NaGa3Al (P6/mmm)

NaGa3Al was derived from NaPt3B (P6/mmm) by replacing B by Al, then replacing Pt by Ga.

We optimised the atoms and lattice with plane-wave r2SCAN in VASP, keeping the symmetry. For comparison we relaxed it with PBE (GPAW) and the machine-learned potential PET-MAD-S 1.6.

Computing times, on virtual CPUs of a shared server
Method | k-points | One run
r2SCAN (VASP) | 7×7×5 | not given
PBE (GPAW) | 7×7×5 | 59 s on 2 CPUs
PET-MAD-S 1.6 | n/a | under 1 s on 1 CPU
One run is the wall time to compute the 10-atom cell from scratch, at fixed geometry with those k-points, plus any analysis of its bands, orbitals and charges, which differs between methods.

The density of states is a broadened average over interpolated bands, and can be 20% or more from the value at the Fermi level itself. In a related crystal, the density of states at E_F still moved on a denser k-mesh.

data_NaGa3Al
_symmetry_space_group_name_H-M 'P6/mmm'
_symmetry_Int_Tables_number 191
_cell_length_a 5.552
_cell_length_b 5.552
_cell_length_c 7.103
_cell_angle_alpha 90
_cell_angle_beta 90
_cell_angle_gamma 120
loop_
_atom_site_label
_atom_site_fract_x
_atom_site_fract_y
_atom_site_fract_z
Al1 0.3333 0.6667 0.5
Na1 0 0 0.5
Na2 0 0 0
Ga1 0 0.5 0.1914

At 0 K, PET-MAD-S 1.6 finds it unstable, with imaginary vibration in a supercell of 80 atoms (down to 44i cm⁻¹).

Property | r2SCAN | PBE | PET-MAD-S 1.6
Formation energy (eV/atom) | −0.027 | −0.023 | −0.011
Volume per atom (Å³) | 18.96 | 20.29 | 19.45
Bulk modulus (GPa) | n/a | n/a | 46
Density of states at E_F (states/eV per atom) | 0.32 | 0.38 | n/a

It has no band gap in r2SCAN, and the states at the Fermi level are mainly Ga p and Ga s.